Computed properties of BaPbCaWO6 (I-4)

BaPbCaWO6 was modelled from Ba2CaWO6 (I4/m) by replacing 50% of the Ba by Pb in an ordered pattern.

How was it computed?
We optimised the atoms and lattice with plane-wave r2SCAN in our DFT code, keeping the symmetry. We then ran the hybrid r2SCANh (our DFT code) on the result. For comparison we relaxed it with PBEsol (our DFT code).

Computing times, on virtual CPUs of a shared Intel Xeon (Granite Rapids) server
Method | k-points | One run
r2SCAN (our DFT code) | 6×6×6 | 51 s on 1 CPU
r2SCAN (VASP) | 6×6×6 | not given
PBEsol (our DFT code) | 6×6×6 | 22 s on 1 CPU
r2SCAN+rVV10 (our DFT code) | 6×6×6 | 58 s on 1 CPU
r2SCANh (our DFT code) | 3×3×3 | 3.4 min on 1 CPU
One run is the wall time to compute the 10-atom cell from scratch, at fixed geometry with those k-points, plus any analysis of its bands, orbitals and charges, which differs between methods.

A machine-learned potential finds that this structure, once disturbed, distorts and gains at least 12 meV per atom. The r2SCANh k-mesh misses a band edge, which was reached by a step of 0.21 eV along the r2SCAN bands. Spin-orbit coupling is left out of the properties listed below, though the crystal holds Pb and W. In r2SCAN, the conduction edge lies off the points of symmetry and was only roughly located, which at times puts the electron mass 10% or more off.

What does the calculation predict?
Band gap (eV): r2SCAN gives 3.12, r2SCANh gives 3.83, PBEsol gives 2.66
Formation energy (eV/atom): r2SCAN gives −2.612, PBEsol gives −2.463
Volume per atom (Å³): r2SCAN gives 14.46, PBEsol gives 14.22
Harmonic-mean electron mass (m_e): r2SCAN gives 0.889, PBEsol gives 0.786

In r2SCAN the gap is indirect; the valence edge is mainly O p; the conduction edge is mainly W d. Local-orbital vdW-DF2 in the program SIESTA disagrees on the volume per atom, giving 15.69 Å³.

What is known of its stability?
At 0 K, PBEsol finds it unstable, with imaginary vibration at the zone centre (down to 81i cm⁻¹).

Where are the atoms?
Tetragonal, I-4 (No. 82), with a = 5.852 Å, c = 8.444 Å
O 4e (0, 0, 0.271), 8g (0.323, 0.223, 0.010)
Ca 2a (0, 0, 0)
Pb 2d (1/2, 0, 1/4)
Ba 2c (0, 1/2, 1/4)
W 2b (0, 0, 1/2)